Relaxed structures: BAlP2

One point defect at a time was put into BAlP2: Al vacancy; B-on-Al antisite. The perfect cell has 28 atoms. Its lattice was held, and the atoms relaxed.

A neutral Al vacancy in BAlP2 (R3m), 28-atom cell, spin-polarized, relaxed in PBEsol (GPAW):
{"group": "R3", "cell": {"a": 9.279, "c": 17.874}, "sites": [["Al", "9b", 0.0602, 0.8068, 0.0206], ["Al", "9b", 0.1437, 0.4111, 0.3572], ["B", "3a", 0, 0, 0.8543], ["B", "9b", 0.0455, 0.8147, 0.5219], ["B", "9b", 0.1495, 0.435, 0.8547], ["P", "3a", 0, 0, 0.2282], ["P", "3a", 0, 0, 0.7437], ["P", "9b", 0.0329, 0.8492, 0.4128], ["P", "9b", 0.0464, 0.8059, 0.8868], ["P", "9b", 0.1413, 0.425, 0.2245], ["P", "9b", 0.1481, 0.4241, 0.7442]]}

A neutral B-on-Al antisite in BAlP2 (R3m), 28-atom cell, relaxed in PBEsol (GPAW):
{"group": "R3", "cell": {"a": 9.279, "c": 17.874}, "sites": [["Al", "9b", 0.053, 0.8117, 0.0215], ["Al", "9b", 0.1398, 0.4242, 0.356], ["B", "3a", 0, 0, 0.3615], ["B", "3a", 0, 0, 0.854], ["B", "9b", 0.0455, 0.8134, 0.5174], ["B", "9b", 0.1439, 0.4293, 0.8599], ["P", "3a", 0, 0, 0.2385], ["P", "3a", 0, 0, 0.7441], ["P", "9b", 0.0411, 0.8286, 0.4045], ["P", "9b", 0.0441, 0.8074, 0.8874], ["P", "9b", 0.1427, 0.4308, 0.2221], ["P", "9b", 0.1496, 0.4293, 0.7485]]}
